Tetragonal K2HfClBr5 from first principles

K2HfClBr5 was derived from Rb2HfClBr5 (I4mm) by replacing Rb by K.

HSE06: hybrid DFT (VASP), gave the structure
r2SCAN: meta-GGA DFT (VASP), relaxed for itself
PET-MAD-S 1.6: machine-learned potential, relaxed for itself
PBEsol: plane-wave DFT (ABINIT), relaxed for itself

Computing times, on virtual CPUs of a shared Intel Xeon server
Method | k-points | One run
HSE06 (VASP) | 3×3×3 | not given
PBEsol (ABINIT) | 5×5×5 | 1.7 min on 6 CPUs
r2SCAN (VASP) | 5×5×5 | not given
TASK (VASP) | 5×5×5 | not given
PET-MAD-S 1.6 | n/a | under 1 s on 1 CPU
One run is the wall time to compute the 9-atom cell from scratch, at fixed geometry with those k-points, plus any analysis of its bands, orbitals and charges, which differs between methods. Semilocal runs correct the energies, forces and stresses of HSE06 (VASP) for a coarse k-mesh, and a single run's time leaves them out.

A machine-learned potential finds that this structure, once disturbed, distorts and gains at least 20 meV per atom. The formation energy's elemental references include the Br2 molecule.

data_K2HfClBr5
_symmetry_space_group_name_H-M 'I4mm'
_symmetry_Int_Tables_number 107
_cell_length_a 7.595
_cell_length_b 7.595
_cell_length_c 10.502
_cell_angle_alpha 90
_cell_angle_beta 90
_cell_angle_gamma 90
loop_
_atom_site_label
_atom_site_fract_x
_atom_site_fract_y
_atom_site_fract_z
Cl1 0 0 0.982
Br1 0 0 0.5041
Br2 0.2574 0.2574 0.2493
K1 0 0.5 0.4997
Hf1 0 0 0.7518

Hf has 5 Br at 2.60 to 2.61 and 1 Cl at 2.42 Å.

Property | HSE06 | r2SCAN | PET-MAD-S 1.6 | PBEsol
Band gap (eV) | 4.37 | 3.55 | n/a | 3.04
Formation energy (eV/atom) | −1.860 | −2.001 | −2.000 | −1.793
Volume per atom (Å³) | 33.65 | 32.35 | 32.19 | 31.48

In HSE06 the gap is direct; the valence edge is mainly Br p; the conduction edge is mainly Hf d.

At 0 K, PET-MAD-S 1.6 finds it unstable, with imaginary vibration at the zone centre (down to 39i cm⁻¹).